Relaxed structures: Pb2ZrSnO6

Biaxial strain was applied to Pb2ZrSnO6 in the (001) plane. Positive strain is tensile. Indices refer to the conventional cell of the ordered crystal (Pmm2). The atoms and the rest of the lattice relaxed, so that the only stress is the imposed one.

Pb2ZrSnO6 (Pmm2), unstable to distortion according to a learned potential, relaxed in HSE06 (our DFT code):
{"group": "Pmm2", "cell": {"a": 4.126, "b": 5.805, "c": 5.903}, "sites": [["O", "1a", 0, 0, 0.5524], ["O", "1b", 0, 0.5, 0.058], ["O", "2h", 0.5, 0.237, 0.7946], ["O", "2h", 0.5, 0.2657, 0.2888], ["Pb", "1a", 0, 0, 0.9542], ["Pb", "1b", 0, 0.5, 0.455], ["Sn", "1d", 0.5, 0.5, 0.0161], ["Zr", "1c", 0.5, 0, 0.5115]]}

Pb2ZrSnO6 (Pmm2), unstable to distortion according to a learned potential, relaxed in WC (SIESTA):
{"group": "Pmm2", "cell": {"a": 4.147, "b": 5.821, "c": 5.92}, "sites": [["O", "1a", 0, 0, 0.5462], ["O", "1b", 0, 0.5, 0.0581], ["O", "2h", 0.5, 0.2356, 0.7893], ["O", "2h", 0.5, 0.2636, 0.2869], ["Pb", "1a", 0, 0, 0.9644], ["Pb", "1b", 0, 0.5, 0.4667], ["Sn", "1d", 0.5, 0.5, 0.0147], ["Zr", "1c", 0.5, 0, 0.5113]]}

Pb2ZrSnO6 (Pmm2), -1% biaxial strain in the (001) plane, relaxed in HSE06 (our DFT code):
{"group": "Pmm2", "cell": {"a": 4.085, "b": 5.747, "c": 5.952}, "sites": [["O", "1a", 0, 0, 0.5543], ["O", "1b", 0, 0.5, 0.0593], ["O", "2h", 0.5, 0.2377, 0.7939], ["O", "2h", 0.5, 0.265, 0.288], ["Pb", "1a", 0, 0, 0.954], ["Pb", "1b", 0, 0.5, 0.455], ["Sn", "1d", 0.5, 0.5, 0.0162], ["Zr", "1c", 0.5, 0, 0.5114]]}

Pb2ZrSnO6 (Pmm2), -1% biaxial strain in the (001) plane, relaxed in PBEsol (our DFT code):
{"group": "Pmm2", "cell": {"a": 4.082, "b": 5.737, "c": 5.952}, "sites": [["O", "1a", 0, 0, 0.5536], ["O", "1b", 0, 0.5, 0.0598], ["O", "2h", 0.5, 0.2371, 0.792], ["O", "2h", 0.5, 0.2646, 0.2873], ["Pb", "1a", 0, 0, 0.9562], ["Pb", "1b", 0, 0.5, 0.459], ["Sn", "1d", 0.5, 0.5, 0.0158], ["Zr", "1c", 0.5, 0, 0.5109]]}

Pb2ZrSnO6 (Pmm2), -1% biaxial strain in the (001) plane, relaxed in r2SCAN (our DFT code):
{"group": "Pmm2", "cell": {"a": 4.092, "b": 5.759, "c": 5.959}, "sites": [["O", "1a", 0, 0, 0.5543], ["O", "1b", 0, 0.5, 0.059], ["O", "2h", 0.5, 0.238, 0.7933], ["O", "2h", 0.5, 0.2651, 0.2869], ["Pb", "1a", 0, 0, 0.9559], ["Pb", "1b", 0, 0.5, 0.4575], ["Sn", "1d", 0.5, 0.5, 0.0161], ["Zr", "1c", 0.5, 0, 0.5108]]}

Pb2ZrSnO6 (Pmm2), -1% biaxial strain in the (001) plane, relaxed in WC (SIESTA):
{"group": "Pmm2", "cell": {"a": 4.106, "b": 5.762, "c": 5.971}, "sites": [["O", "1a", 0, 0, 0.5487], ["O", "1b", 0, 0.5, 0.0603], ["O", "2h", 0.5, 0.2367, 0.7882], ["O", "2h", 0.5, 0.2628, 0.2859], ["Pb", "1a", 0, 0, 0.964], ["Pb", "1b", 0, 0.5, 0.4671], ["Sn", "1d", 0.5, 0.5, 0.0148], ["Zr", "1c", 0.5, 0, 0.5109]]}

Pb2ZrSnO6 (Pmm2), +1% biaxial strain in the (001) plane, relaxed in HSE06 (our DFT code):
{"group": "Pmm2", "cell": {"a": 4.168, "b": 5.863, "c": 5.856}, "sites": [["O", "1a", 0, 0, 0.5508], ["O", "1b", 0, 0.5, 0.0568], ["O", "2h", 0.5, 0.2364, 0.7952], ["O", "2h", 0.5, 0.2663, 0.2896], ["Pb", "1a", 0, 0, 0.9543], ["Pb", "1b", 0, 0.5, 0.455], ["Sn", "1d", 0.5, 0.5, 0.016], ["Zr", "1c", 0.5, 0, 0.5116]]}

Pb2ZrSnO6 (Pmm2), +1% biaxial strain in the (001) plane, relaxed in PBEsol (our DFT code):
{"group": "Pmm2", "cell": {"a": 4.165, "b": 5.853, "c": 5.851}, "sites": [["O", "1a", 0, 0, 0.549], ["O", "1b", 0, 0.5, 0.0563], ["O", "2h", 0.5, 0.2353, 0.7938], ["O", "2h", 0.5, 0.2662, 0.2892], ["Pb", "1a", 0, 0, 0.9567], ["Pb", "1b", 0, 0.5, 0.4588], ["Sn", "1d", 0.5, 0.5, 0.0157], ["Zr", "1c", 0.5, 0, 0.5115]]}

Pb2ZrSnO6 (Pmm2), +1% biaxial strain in the (001) plane, relaxed in r2SCAN (our DFT code):
{"group": "Pmm2", "cell": {"a": 4.174, "b": 5.875, "c": 5.862}, "sites": [["O", "1a", 0, 0, 0.5504], ["O", "1b", 0, 0.5, 0.0563], ["O", "2h", 0.5, 0.2366, 0.7946], ["O", "2h", 0.5, 0.2665, 0.2886], ["Pb", "1a", 0, 0, 0.9563], ["Pb", "1b", 0, 0.5, 0.4575], ["Sn", "1d", 0.5, 0.5, 0.0159], ["Zr", "1c", 0.5, 0, 0.5111]]}

Pb2ZrSnO6 (Pmm2), +1% biaxial strain in the (001) plane, relaxed in WC (SIESTA):
{"group": "Pmm2", "cell": {"a": 4.189, "b": 5.878, "c": 5.873}, "sites": [["O", "1a", 0, 0, 0.5439], ["O", "1b", 0, 0.5, 0.0561], ["O", "2h", 0.5, 0.2345, 0.7905], ["O", "2h", 0.5, 0.2646, 0.2882], ["Pb", "1a", 0, 0, 0.9643], ["Pb", "1b", 0, 0.5, 0.4663], ["Sn", "1d", 0.5, 0.5, 0.0146], ["Zr", "1c", 0.5, 0, 0.5114]]}

Pb2ZrSnO6 (Pmm2), +2% biaxial strain in the (001) plane, relaxed in HSE06 (our DFT code):
{"group": "Pmm2", "cell": {"a": 4.209, "b": 5.921, "c": 5.811}, "sites": [["O", "1a", 0, 0, 0.5494], ["O", "1b", 0, 0.5, 0.0556], ["O", "2h", 0.5, 0.2358, 0.7958], ["O", "2h", 0.5, 0.2669, 0.2903], ["Pb", "1a", 0, 0, 0.9543], ["Pb", "1b", 0, 0.5, 0.455], ["Sn", "1d", 0.5, 0.5, 0.0159], ["Zr", "1c", 0.5, 0, 0.5116]]}

Pb2ZrSnO6 (Pmm2), +2% biaxial strain in the (001) plane, relaxed in PBEsol (our DFT code):
{"group": "Pmm2", "cell": {"a": 4.206, "b": 5.911, "c": 5.803}, "sites": [["O", "1a", 0, 0, 0.5471], ["O", "1b", 0, 0.5, 0.0548], ["O", "2h", 0.5, 0.2345, 0.7946], ["O", "2h", 0.5, 0.2669, 0.2902], ["Pb", "1a", 0, 0, 0.9568], ["Pb", "1b", 0, 0.5, 0.4587], ["Sn", "1d", 0.5, 0.5, 0.0156], ["Zr", "1c", 0.5, 0, 0.5116]]}

Pb2ZrSnO6 (Pmm2), +2% biaxial strain in the (001) plane, relaxed in r2SCAN (our DFT code):
{"group": "Pmm2", "cell": {"a": 4.216, "b": 5.934, "c": 5.816}, "sites": [["O", "1a", 0, 0, 0.5489], ["O", "1b", 0, 0.5, 0.0551], ["O", "2h", 0.5, 0.236, 0.7952], ["O", "2h", 0.5, 0.2671, 0.2894], ["Pb", "1a", 0, 0, 0.9563], ["Pb", "1b", 0, 0.5, 0.4574], ["Sn", "1d", 0.5, 0.5, 0.0158], ["Zr", "1c", 0.5, 0, 0.5112]]}

Pb2ZrSnO6 (Pmm2), +2% biaxial strain in the (001) plane, relaxed in WC (SIESTA):
{"group": "Pmm2", "cell": {"a": 4.23, "b": 5.937, "c": 5.826}, "sites": [["O", "1a", 0, 0, 0.542], ["O", "1b", 0, 0.5, 0.054], ["O", "2h", 0.5, 0.2334, 0.7915], ["O", "2h", 0.5, 0.2654, 0.2893], ["Pb", "1a", 0, 0, 0.9644], ["Pb", "1b", 0, 0.5, 0.466], ["Sn", "1d", 0.5, 0.5, 0.0144], ["Zr", "1c", 0.5, 0, 0.5116]]}

Pb2ZrSnO6 (Pmm2), +2% biaxial strain in the (001) plane, other dimensions held, relaxed in HSE06 (our DFT code):
{"group": "Pmm2", "cell": {"a": 4.209, "b": 5.921, "c": 5.903}, "sites": [["O", "1a", 0, 0, 0.551], ["O", "1b", 0, 0.5, 0.0581], ["O", "2h", 0.5, 0.2361, 0.797], ["O", "2h", 0.5, 0.2662, 0.2914], ["Pb", "1a", 0, 0, 0.9497], ["Pb", "1b", 0, 0.5, 0.4507], ["Sn", "1d", 0.5, 0.5, 0.0163], ["Zr", "1c", 0.5, 0, 0.5115]]}

Pb2ZrSnO6 (Pmm2), +2% biaxial strain in the (001) plane, other dimensions held, relaxed in PBEsol (our DFT code):
{"group": "Pmm2", "cell": {"a": 4.206, "b": 5.911, "c": 5.9}, "sites": [["O", "1a", 0, 0, 0.5491], ["O", "1b", 0, 0.5, 0.0576], ["O", "2h", 0.5, 0.2349, 0.7956], ["O", "2h", 0.5, 0.2662, 0.2912], ["Pb", "1a", 0, 0, 0.9518], ["Pb", "1b", 0, 0.5, 0.4541], ["Sn", "1d", 0.5, 0.5, 0.0162], ["Zr", "1c", 0.5, 0, 0.5117]]}

Pb2ZrSnO6 (Pmm2), +2% biaxial strain in the (001) plane, other dimensions held, relaxed in r2SCAN (our DFT code):
{"group": "Pmm2", "cell": {"a": 4.216, "b": 5.934, "c": 5.91}, "sites": [["O", "1a", 0, 0, 0.5506], ["O", "1b", 0, 0.5, 0.0577], ["O", "2h", 0.5, 0.2363, 0.7964], ["O", "2h", 0.5, 0.2664, 0.2904], ["Pb", "1a", 0, 0, 0.9517], ["Pb", "1b", 0, 0.5, 0.4531], ["Sn", "1d", 0.5, 0.5, 0.0163], ["Zr", "1c", 0.5, 0, 0.5111]]}

Pb2ZrSnO6 (Pmm2), +2% biaxial strain in the (001) plane, other dimensions held, relaxed in WC (SIESTA):
{"group": "Pmm2", "cell": {"a": 4.23, "b": 5.937, "c": 5.92}, "sites": [["O", "1a", 0, 0, 0.5443], ["O", "1b", 0, 0.5, 0.057], ["O", "2h", 0.5, 0.2335, 0.7924], ["O", "2h", 0.5, 0.2649, 0.2905], ["Pb", "1a", 0, 0, 0.959], ["Pb", "1b", 0, 0.5, 0.4614], ["Sn", "1d", 0.5, 0.5, 0.0148], ["Zr", "1c", 0.5, 0, 0.5115]]}
